Relaxed structures: C6FI2N3O6

A uniaxial stress strained C6FI2N3O6 along [001]. Positive strain is tensile. The atoms and the rest of the lattice relaxed, so that the only stress is the imposed one.

C6FI2N3O6 (C2), relaxed in HSE06+D3 (VASP):
{"group": "C2", "cell": {"a": 11.071, "b": 8.756, "c": 6.378, "beta": 96.0}, "sites": [["C", "2b", 0, 0.0575, 0.5], ["C", "2b", 0, 0.3693, 0.5], ["C", "4c", 0.0684, 0.2909, 0.3642], ["C", "4c", 0.0698, 0.1314, 0.3616], ["F", "2b", 0, 0.5195, 0.5], ["I", "4c", 0.177, 0.0066, 0.1759], ["N", "2b", 0, 0.889, 0.5], ["N", "4c", 0.1369, 0.3827, 0.2266], ["O", "4c", 0.0699, 0.8265, 0.6328], ["O", "4c", 0.1362, 0.3408, 0.043], ["O", "4c", 0.1901, 0.4946, 0.3015]]}

C6FI2N3O6 (C2), relaxed in r2SCAN+D3(BJ) (our DFT code):
{"group": "C2", "cell": {"a": 10.612, "b": 8.718, "c": 6.37, "beta": 98.0}, "sites": [["C", "2b", 0, 0.0571, 0.5], ["C", "2b", 0, 0.3709, 0.5], ["C", "4c", 0.069, 0.2919, 0.3633], ["C", "4c", 0.0704, 0.1312, 0.3611], ["F", "2b", 0, 0.5211, 0.5], ["I", "4c", 0.1801, 0.0031, 0.1767], ["N", "2b", 0, 0.8866, 0.5], ["N", "4c", 0.1369, 0.3844, 0.2233], ["O", "4c", 0.0761, 0.8239, 0.6331], ["O", "4c", 0.139, 0.3355, 0.0427], ["O", "4c", 0.1866, 0.5031, 0.2921]]}

C6FI2N3O6 (C2), -2% uniaxial strain along [001], relaxed in HSE06+D3 (VASP):
{"group": "C2", "cell": {"a": 11.254, "b": 8.781, "c": 6.246, "beta": 96.36}, "sites": [["C", "2b", 0, 0.058, 0.5], ["C", "2b", 0, 0.369, 0.5], ["C", "4c", 0.068, 0.2908, 0.3633], ["C", "4c", 0.0694, 0.1317, 0.3607], ["F", "2b", 0, 0.5188, 0.5], ["I", "4c", 0.1757, 0.0072, 0.1741], ["N", "2b", 0, 0.8899, 0.5], ["N", "4c", 0.1359, 0.3821, 0.2242], ["O", "4c", 0.0705, 0.8276, 0.6338], ["O", "4c", 0.1357, 0.3402, 0.0368], ["O", "4c", 0.1881, 0.4936, 0.3015]]}

C6FI2N3O6 (C2), -2% uniaxial strain along [001], relaxed in rVV10 (our DFT code):
{"group": "C2", "cell": {"a": 10.712, "b": 8.711, "c": 6.184, "beta": 99.62}, "sites": [["C", "2b", 0, 0.0567, 0.5], ["C", "2b", 0, 0.3722, 0.5], ["C", "4c", 0.0692, 0.2929, 0.3616], ["C", "4c", 0.0707, 0.131, 0.36], ["F", "2b", 0, 0.5249, 0.5], ["I", "4c", 0.1814, 0.0007, 0.173], ["N", "2b", 0, 0.8846, 0.5], ["N", "4c", 0.1366, 0.3855, 0.2189], ["O", "4c", 0.0795, 0.8207, 0.6387], ["O", "4c", 0.1416, 0.3325, 0.032], ["O", "4c", 0.1846, 0.5086, 0.2885]]}

C6FI2N3O6 (C2), -2% uniaxial strain along [001], relaxed in r2SCAN+D3(BJ) (our DFT code):
{"group": "C2", "cell": {"a": 10.768, "b": 8.733, "c": 6.24, "beta": 98.48}, "sites": [["C", "2b", 0, 0.0574, 0.5], ["C", "2b", 0, 0.3707, 0.5], ["C", "4c", 0.0688, 0.2918, 0.3625], ["C", "4c", 0.0702, 0.1314, 0.3605], ["F", "2b", 0, 0.5207, 0.5], ["I", "4c", 0.1792, 0.0035, 0.1754], ["N", "2b", 0, 0.8872, 0.5], ["N", "4c", 0.1359, 0.384, 0.2208], ["O", "4c", 0.077, 0.8246, 0.6337], ["O", "4c", 0.1384, 0.3348, 0.0367], ["O", "4c", 0.1845, 0.5029, 0.2913]]}

C6FI2N3O6 (C2), -1% uniaxial strain along [001], relaxed in HSE06+D3 (VASP):
{"group": "C2", "cell": {"a": 11.135, "b": 8.77, "c": 6.311, "beta": 96.28}, "sites": [["C", "2b", 0, 0.0578, 0.5], ["C", "2b", 0, 0.3691, 0.5], ["C", "4c", 0.0683, 0.2909, 0.3638], ["C", "4c", 0.0697, 0.1316, 0.3611], ["F", "2b", 0, 0.5191, 0.5], ["I", "4c", 0.1765, 0.0068, 0.1752], ["N", "2b", 0, 0.8896, 0.5], ["N", "4c", 0.1365, 0.3823, 0.2253], ["O", "4c", 0.0704, 0.8272, 0.6336], ["O", "4c", 0.1364, 0.3399, 0.04], ["O", "4c", 0.1889, 0.4946, 0.3009]]}

C6FI2N3O6 (C2), -1% uniaxial strain along [001], relaxed in rVV10 (our DFT code):
{"group": "C2", "cell": {"a": 10.621, "b": 8.708, "c": 6.247, "beta": 99.44}, "sites": [["C", "2b", 0, 0.0566, 0.5], ["C", "2b", 0, 0.3721, 0.5], ["C", "4c", 0.0691, 0.2929, 0.3617], ["C", "4c", 0.0703, 0.1309, 0.3596], ["F", "2b", 0, 0.5249, 0.5], ["I", "4c", 0.1807, 0.0009, 0.1715], ["N", "2b", 0, 0.8845, 0.5], ["N", "4c", 0.1374, 0.3856, 0.2206], ["O", "4c", 0.0785, 0.8204, 0.6395], ["O", "4c", 0.1419, 0.3335, 0.035], ["O", "4c", 0.1868, 0.5078, 0.2907]]}

C6FI2N3O6 (C2), -1% uniaxial strain along [001], relaxed in r2SCAN+D3(BJ) (our DFT code):
{"group": "C2", "cell": {"a": 10.684, "b": 8.725, "c": 6.304, "beta": 98.27}, "sites": [["C", "2b", 0, 0.0573, 0.5], ["C", "2b", 0, 0.3708, 0.5], ["C", "4c", 0.0689, 0.2919, 0.3629], ["C", "4c", 0.0703, 0.1313, 0.3608], ["F", "2b", 0, 0.5209, 0.5], ["I", "4c", 0.1797, 0.0033, 0.1761], ["N", "2b", 0, 0.8869, 0.5], ["N", "4c", 0.1364, 0.3842, 0.2221], ["O", "4c", 0.0766, 0.8243, 0.6334], ["O", "4c", 0.1388, 0.3351, 0.0397], ["O", "4c", 0.1855, 0.5031, 0.2916]]}

C6FI2N3O6 (C2), +1% uniaxial strain along [001], relaxed in HSE06+D3 (VASP):
{"group": "C2", "cell": {"a": 10.971, "b": 8.748, "c": 6.441, "beta": 95.87}, "sites": [["C", "2b", 0, 0.0574, 0.5], ["C", "2b", 0, 0.3694, 0.5], ["C", "4c", 0.0687, 0.291, 0.3647], ["C", "4c", 0.07, 0.1313, 0.362], ["F", "2b", 0, 0.5197, 0.5], ["I", "4c", 0.1776, 0.0062, 0.1768], ["N", "2b", 0, 0.8887, 0.5], ["N", "4c", 0.1375, 0.3829, 0.2277], ["O", "4c", 0.0699, 0.8261, 0.6323], ["O", "4c", 0.1368, 0.3406, 0.0461], ["O", "4c", 0.1908, 0.4953, 0.3012]]}

C6FI2N3O6 (C2), +1% uniaxial strain along [001], relaxed in rVV10 (our DFT code):
{"group": "C2", "cell": {"a": 10.476, "b": 8.697, "c": 6.374, "beta": 98.9}, "sites": [["C", "2b", 0, 0.0564, 0.5], ["C", "2b", 0, 0.3723, 0.5], ["C", "4c", 0.0692, 0.2929, 0.3623], ["C", "4c", 0.0703, 0.1308, 0.36], ["F", "2b", 0, 0.5252, 0.5], ["I", "4c", 0.1814, 0.0006, 0.1725], ["N", "2b", 0, 0.8841, 0.5], ["N", "4c", 0.1382, 0.3859, 0.2227], ["O", "4c", 0.0768, 0.82, 0.6394], ["O", "4c", 0.1419, 0.3342, 0.0402], ["O", "4c", 0.1891, 0.5076, 0.2913]]}

C6FI2N3O6 (C2), +1% uniaxial strain along [001], relaxed in r2SCAN+D3(BJ) (our DFT code):
{"group": "C2", "cell": {"a": 10.539, "b": 8.709, "c": 6.433, "beta": 97.76}, "sites": [["C", "2b", 0, 0.057, 0.5], ["C", "2b", 0, 0.371, 0.5], ["C", "4c", 0.0692, 0.292, 0.3637], ["C", "4c", 0.0705, 0.1311, 0.3616], ["F", "2b", 0, 0.5213, 0.5], ["I", "4c", 0.1806, 0.0029, 0.1775], ["N", "2b", 0, 0.8863, 0.5], ["N", "4c", 0.1374, 0.3846, 0.2244], ["O", "4c", 0.0761, 0.8235, 0.6319], ["O", "4c", 0.1394, 0.3356, 0.0456], ["O", "4c", 0.1873, 0.5035, 0.2922]]}

C6FI2N3O6 (C2), +2% uniaxial strain along [001], relaxed in HSE06+D3 (VASP):
{"group": "C2", "cell": {"a": 10.9, "b": 8.742, "c": 6.506, "beta": 95.55}, "sites": [["C", "2b", 0, 0.0572, 0.5], ["C", "2b", 0, 0.3694, 0.5], ["C", "4c", 0.0689, 0.291, 0.3652], ["C", "4c", 0.0702, 0.1312, 0.3624], ["F", "2b", 0, 0.5199, 0.5], ["I", "4c", 0.1782, 0.0061, 0.1775], ["N", "2b", 0, 0.8884, 0.5], ["N", "4c", 0.1382, 0.3831, 0.229], ["O", "4c", 0.0691, 0.8258, 0.632], ["O", "4c", 0.1371, 0.341, 0.049], ["O", "4c", 0.192, 0.4954, 0.3014]]}

C6FI2N3O6 (C2), +2% uniaxial strain along [001], relaxed in rVV10 (our DFT code):
{"group": "C2", "cell": {"a": 10.399, "b": 8.691, "c": 6.438, "beta": 98.59}, "sites": [["C", "2b", 0, 0.0562, 0.5], ["C", "2b", 0, 0.3723, 0.5], ["C", "4c", 0.0695, 0.2929, 0.3627], ["C", "4c", 0.0708, 0.1307, 0.3607], ["F", "2b", 0, 0.5253, 0.5], ["I", "4c", 0.1827, 0.0005, 0.174], ["N", "2b", 0, 0.8838, 0.5], ["N", "4c", 0.1385, 0.3861, 0.2232], ["O", "4c", 0.0767, 0.8197, 0.6381], ["O", "4c", 0.1421, 0.3341, 0.0426], ["O", "4c", 0.1893, 0.5083, 0.29]]}

C6FI2N3O6 (C2), +2% uniaxial strain along [001], relaxed in r2SCAN+D3(BJ) (our DFT code):
{"group": "C2", "cell": {"a": 10.476, "b": 8.706, "c": 6.498, "beta": 97.42}, "sites": [["C", "2b", 0, 0.0568, 0.5], ["C", "2b", 0, 0.371, 0.5], ["C", "4c", 0.0693, 0.292, 0.3641], ["C", "4c", 0.0706, 0.131, 0.3618], ["F", "2b", 0, 0.5214, 0.5], ["I", "4c", 0.181, 0.0029, 0.1778], ["N", "2b", 0, 0.8861, 0.5], ["N", "4c", 0.138, 0.3847, 0.2257], ["O", "4c", 0.0749, 0.8233, 0.6322], ["O", "4c", 0.1396, 0.3362, 0.0484], ["O", "4c", 0.1888, 0.5032, 0.293]]}

C6FI2N3O6 (C2), +2% uniaxial strain along [001], other dimensions held, relaxed in HSE06+D3 (VASP):
{"group": "C2", "cell": {"a": 11.075, "b": 8.756, "c": 6.504, "beta": 96.16}, "sites": [["C", "2b", 0, 0.0574, 0.5], ["C", "2b", 0, 0.369, 0.5], ["C", "4c", 0.068, 0.2908, 0.3663], ["C", "4c", 0.0691, 0.1313, 0.3633], ["F", "2b", 0, 0.5193, 0.5], ["I", "4c", 0.1747, 0.0066, 0.1785], ["N", "2b", 0, 0.8889, 0.5], ["N", "4c", 0.1368, 0.3828, 0.2316], ["O", "4c", 0.0693, 0.8264, 0.6316], ["O", "4c", 0.1353, 0.3419, 0.0512], ["O", "4c", 0.1907, 0.4938, 0.3065]]}

C6FI2N3O6 (C2), +2% uniaxial strain along [001], other dimensions held, relaxed in rVV10 (our DFT code):
{"group": "C2", "cell": {"a": 10.546, "b": 8.701, "c": 6.438, "beta": 99.35}, "sites": [["C", "2b", 0, 0.0562, 0.5], ["C", "2b", 0, 0.3719, 0.5], ["C", "4c", 0.0687, 0.2927, 0.3638], ["C", "4c", 0.0697, 0.1306, 0.3616], ["F", "2b", 0, 0.5248, 0.5], ["I", "4c", 0.1791, 0.0006, 0.1748], ["N", "2b", 0, 0.8841, 0.5], ["N", "4c", 0.1375, 0.386, 0.2261], ["O", "4c", 0.0776, 0.82, 0.6373], ["O", "4c", 0.1413, 0.3349, 0.0455], ["O", "4c", 0.188, 0.5077, 0.2954]]}

C6FI2N3O6 (C2), +2% uniaxial strain along [001], other dimensions held, relaxed in r2SCAN+D3(BJ) (our DFT code):
{"group": "C2", "cell": {"a": 10.617, "b": 8.718, "c": 6.497, "beta": 98.18}, "sites": [["C", "2b", 0, 0.0571, 0.5], ["C", "2b", 0, 0.3707, 0.5], ["C", "4c", 0.0685, 0.2919, 0.3652], ["C", "4c", 0.07, 0.1311, 0.3634], ["F", "2b", 0, 0.5209, 0.5], ["I", "4c", 0.1791, 0.0031, 0.1813], ["N", "2b", 0, 0.8866, 0.5], ["N", "4c", 0.1365, 0.3845, 0.2276], ["O", "4c", 0.0759, 0.8239, 0.6312], ["O", "4c", 0.1381, 0.3361, 0.0503], ["O", "4c", 0.1867, 0.5029, 0.296]]}
